Relaxed structures: NbAl3

In NbAl3, every Al atom was replaced by Cu, Ru or Pt. Each began in the structure of NbAl3, and the atoms and the lattice relaxed within its symmetry.

NbAl3 (I4/mmm), relaxed in optB88-vdW (CP2K):
{"group": "I4/mmm", "cell": {"a": 3.855, "c": 8.671}, "sites": [["Al", "2b", 0, 0, 0.5], ["Al", "4d", 0, 0.5, 0.25], ["Nb", "2a", 0, 0, 0]]}

NbCu3 (I4/mmm), relaxed in optB88-vdW (CP2K):
{"group": "I4/mmm", "cell": {"a": 4.268, "c": 6.038}, "sites": [["Cu", "2b", 0, 0, 0.5], ["Cu", "4d", 0, 0.5, 0.25], ["Nb", "2a", 0, 0, 0]]}

NbRu3 (I4/mmm), relaxed in optB88-vdW (CP2K):
{"group": "I4/mmm", "cell": {"a": 3.898, "c": 7.884}, "sites": [["Nb", "2a", 0, 0, 0], ["Ru", "2b", 0, 0, 0.5], ["Ru", "4d", 0, 0.5, 0.25]]}

NbPt3 (I4/mmm), relaxed in optB88-vdW (CP2K):
{"group": "I4/mmm", "cell": {"a": 3.974, "c": 8.14}, "sites": [["Nb", "2a", 0, 0, 0], ["Pt", "2b", 0, 0, 0.5], ["Pt", "4d", 0, 0.5, 0.25]]}

NbRu3 (I4/mmm), held on the lattice of NbAl3, relaxed in optB88-vdW (CP2K):
{"group": "I4/mmm", "cell": {"a": 3.855, "c": 8.671}, "sites": [["Nb", "2a", 0, 0, 0], ["Ru", "2b", 0, 0, 0.5], ["Ru", "4d", 0, 0.5, 0.25]]}
